Relaxed structures: Na2LiScCl6

In Na2LiScCl6, every Na atom was replaced by K or Ag. Each began in the structure of Na2LiScCl6, and the atoms and the lattice relaxed within its symmetry.

Na2LiScCl6 (Fm-3m), unstable to distortion according to a learned potential, relaxed in r2SCAN (VASP):
{"group": "Fm-3m", "cell": {"a": 9.878}, "sites": [["Cl", "24e", 0, 0, 0.2495], ["Li", "4b", 0, 0, 0.5], ["Na", "8c", 0.25, 0.25, 0.25], ["Sc", "4a", 0, 0, 0]]}

Na2LiScCl6 (Fm-3m), unstable to distortion according to a learned potential, relaxed in PBE (Quantum ESPRESSO):
{"group": "Fm-3m", "cell": {"a": 9.971}, "sites": [["Cl", "24e", 0, 0, 0.2482], ["Li", "4b", 0, 0, 0.5], ["Na", "8c", 0.25, 0.25, 0.25], ["Sc", "4a", 0, 0, 0]]}

Na2LiScCl6 (Fm-3m), unstable to distortion according to a learned potential, relaxed in LDA (VASP):
{"group": "Fm-3m", "cell": {"a": 9.621}, "sites": [["Cl", "24e", 0, 0, 0.2515], ["Li", "4b", 0, 0, 0.5], ["Na", "8c", 0.25, 0.25, 0.25], ["Sc", "4a", 0, 0, 0]]}

K2LiScCl6 (Fm-3m), unstable to distortion according to a learned potential, relaxed in r2SCAN (VASP):
{"group": "Fm-3m", "cell": {"a": 9.987}, "sites": [["Cl", "24e", 0, 0, 0.248], ["K", "8c", 0.25, 0.25, 0.25], ["Li", "4b", 0, 0, 0.5], ["Sc", "4a", 0, 0, 0]]}

K2LiScCl6 (Fm-3m), unstable to distortion according to a learned potential, relaxed in PBE (Quantum ESPRESSO):
{"group": "Fm-3m", "cell": {"a": 10.114}, "sites": [["Cl", "24e", 0, 0, 0.2462], ["K", "8c", 0.25, 0.25, 0.25], ["Li", "4b", 0, 0, 0.5], ["Sc", "4a", 0, 0, 0]]}

K2LiScCl6 (Fm-3m), unstable to distortion according to a learned potential, relaxed in LDA (VASP):
{"group": "Fm-3m", "cell": {"a": 9.703}, "sites": [["Cl", "24e", 0, 0, 0.2503], ["K", "8c", 0.25, 0.25, 0.25], ["Li", "4b", 0, 0, 0.5], ["Sc", "4a", 0, 0, 0]]}

Ag2LiScCl6 (Fm-3m), unstable to distortion according to a learned potential, relaxed in PBE (Quantum ESPRESSO):
{"group": "Fm-3m", "cell": {"a": 9.845}, "sites": [["Ag", "8c", 0.25, 0.25, 0.25], ["Cl", "24e", 0, 0, 0.25], ["Li", "4b", 0, 0, 0.5], ["Sc", "4a", 0, 0, 0]]}

Ag2LiScCl6 (Fm-3m), unstable to distortion according to a learned potential, relaxed in LDA (VASP):
{"group": "Fm-3m", "cell": {"a": 9.424}, "sites": [["Ag", "8c", 0.25, 0.25, 0.25], ["Cl", "24e", 0, 0, 0.254], ["Li", "4b", 0, 0, 0.5], ["Sc", "4a", 0, 0, 0]]}

Ag2LiScCl6 (Fm-3m), held on the lattice of Na2LiScCl6, relaxed in r2SCAN (VASP):
{"group": "Fm-3m", "cell": {"a": 9.878}, "sites": [["Ag", "8c", 0.25, 0.25, 0.25], ["Cl", "24e", 0, 0, 0.2498], ["Li", "4b", 0, 0, 0.5], ["Sc", "4a", 0, 0, 0]]}

Ag2LiScCl6 (Fm-3m), held on the lattice of Na2LiScCl6, relaxed in PBE (Quantum ESPRESSO):
{"group": "Fm-3m", "cell": {"a": 9.971}, "sites": [["Ag", "8c", 0.25, 0.25, 0.25], ["Cl", "24e", 0, 0, 0.2485], ["Li", "4b", 0, 0, 0.5], ["Sc", "4a", 0, 0, 0]]}

Ag2LiScCl6 (Fm-3m), held on the lattice of Na2LiScCl6, relaxed in LDA (VASP):
{"group": "Fm-3m", "cell": {"a": 9.621}, "sites": [["Ag", "8c", 0.25, 0.25, 0.25], ["Cl", "24e", 0, 0, 0.2518], ["Li", "4b", 0, 0, 0.5], ["Sc", "4a", 0, 0, 0]]}
